Computed properties of CdSnMg2O4 (Imm2)

CdSnMg2O4 was modelled from CdSnZn2O4 (Imm2; itself made from SnO by substitution) by replacing Zn by Mg.

How was it computed?
PBEsol: plane-wave DFT (VASP), gave the structure
mBJ: DFT with a model potential (VASP), at the PBEsol geometry
MACE-MPA-0: machine-learned potential, relaxed for itself

Computing times, on virtual CPUs of a shared server
Method | k-points | One run
PBEsol (VASP) | 9×9×9 | 2.1 min on 4 CPUs
mBJ (VASP) | 9×9×9 | 3.8 min on 4 CPUs
MACE-MPA-0 | n/a | under 1 s on 1 CPU
One run is the wall time to compute the 8-atom cell from scratch, at fixed geometry with those k-points, plus any analysis of its bands, orbitals and charges, which differs between methods.

A machine-learned potential finds that this structure, once disturbed, distorts and gains at least 79 meV per atom.

Where are the atoms?
The crystal is orthorhombic, Imm2 (No. 44), with a = 5.587 Å, b = 5.667 Å, c = 8.088 Å. Its sites are O 8e (0.253, 0.239, 0.246); Mg 2b (1/2, 0, 0.300), 2a (0, 0, 0.730); Cd 2b (0, 1/2, 0.354); Sn 2a (0, 0, 0.131). Mg has 4 O at 1.98 to 2.02 Å; Cd has 4 O at 2.22 Å; Sn has 4 O at 2.17 Å.

What is known of its stability?
At 0 K, MACE-MPA-0 finds it unstable against strain.

What does the calculation predict?
Property | Method and value
Band gap (eV) | PBEsol gives 0.75, mBJ gives 1.98
Formation energy (eV/atom) | PBEsol gives −1.686, MACE-MPA-0 gives −1.781
Volume per atom (Å³) | PBEsol gives 16.01, MACE-MPA-0 gives 16.39
Harmonic-mean electron mass (m_e) | PBEsol gives 0.769, mBJ gives 0.749
Harmonic-mean hole mass (m_e) | PBEsol gives 0.44, mBJ gives 0.53

In PBEsol the gap is indirect; the valence edge is mainly O p and Sn s; the conduction edge is mainly Cd s and Sn s.